Orthorhombic FeCoNi2B2 from first principles

The starting structure is that of Ni2B (I4/mcm), with 1/4 of the Ni replaced by Fe and 1/4 of the Ni replaced by Co in one ordered arrangement.

Method
Structure relaxed by PBEsol in the program VASP. Relaxed separately: the machine-learned potential MACE-MPA-0.

Computing times, on virtual CPUs of a shared server
Method | k-points | One run
PBEsol (VASP) | 11×11×11 | 3 min on 4 CPUs
MACE-MPA-0 | n/a | under 1 s on 1 CPU
One run is the wall time to compute the 6-atom cell from scratch, at fixed geometry with those k-points, plus any analysis of its bands, orbitals and charges, which differs between methods.

The density of states is a broadened average over interpolated bands, and can be 20% or more from the value at the Fermi level itself. Bulk FeCoNi2B2 was computed with parallel spins. At its relaxed geometry under PBEsol, one antiparallel start ends within 15 meV per magnetic atom, so the true order is left open.

Structure
The crystal is orthorhombic (Fmm2). Its primitive cell in POSCAR format:
FeCoNi2B2
1.0
0 3.5188 3.4861
2.0801 0 3.4861
2.0801 3.5188 0
B Fe Co Ni
2 1 1 2
Direct
0.751 0.751 0.749
0.251 0.251 0.249
0.6643 0.6643 0.3357
0.3326 0.3326 0.6674
0.833 0.1681 0.8319
0.1681 0.833 0.167

Stability
At 0 K, MACE-MPA-0 finds no imaginary vibration in a supercell of 48 atoms.

Properties
Formation energy (eV/atom): PBEsol gives −0.311, MACE-MPA-0 gives −0.261
Spin moment per atom (μB): PBEsol gives 0.44
Volume per atom (Å³): PBEsol gives 8.51, MACE-MPA-0 gives 8.79
Bulk modulus (GPa): MACE-MPA-0 gives 243
Density of states at E_F (states/eV per atom): PBEsol gives 0.95

It has no band gap in PBEsol, and the states at the Fermi level are mainly Ni d, Fe d and Co d.